Computed properties of B5Al3P5As3 (P3m1)

B5Al3P5As3 was built from In5Al3P5As3 (P3m1; itself made from InP by substitution) by replacing In by B.

How was it computed?
We optimised the atoms and lattice with plane-wave r2SCAN in our DFT code, keeping the symmetry. We then ran the hybrid HSE06 (VASP) on the result. For comparison we relaxed it with PBEsol (our DFT code).

Computing times, on virtual CPUs of a shared AMD EPYC server
Method | k-points | One run
r2SCAN (our DFT code) | 11×11×2 | 1.8 min on 1 CPU
PBEsol (our DFT code) | 11×11×2 | 56 s on 1 CPU
rSCAN (VASP) | 11×11×2 | not given
HSE06 (VASP) | 6×6×1 | not given
One run is the wall time to compute the 16-atom cell from scratch, at fixed geometry with those k-points, plus any analysis of its bands, orbitals and charges, which differs between methods.

The formation energy's elemental references include orthorhombic P.

What does the calculation predict?
Method | Band gap (eV) | Formation energy (eV/atom) | Volume per atom (Å³) | Bulk modulus (GPa)
r2SCAN | 0.09 | −0.207 | 15.58 | n/a
HSE06 | 0.49 | n/a | n/a | n/a
PBEsol | 0.00 | −0.124 | 15.34 | 112

GAM in the program VASP disagrees on the formation energy, giving 0.212 eV/atom.

What is known of its stability?
At 0 K, PBEsol finds no imaginary vibration at the zone centre.

Where are the atoms?
The crystal is trigonal (P3m1). Its primitive cell in extended XYZ format, in Å:
16
Lattice="3.4817 0 0 -1.7408 3.0152 0 0 0 23.7501" pbc="T T T"
Al 0 0 2.813
Al 1.741 1.005 6.162
Al 1.741 1.005 17.777
P 0 0 5.148
P 1.741 1.005 1.798
P 0 0 11.321
P 1.741 1.005 13.958
P 0 0 22.931
As 1.741 1.005 8.63
As 0 0 16.654
As 1.741 1.005 20.239
B 1.741 1.005 23.565
B 0 0 9.336
B 0 0 14.574
B 1.741 1.005 11.964
B 0 0 20.944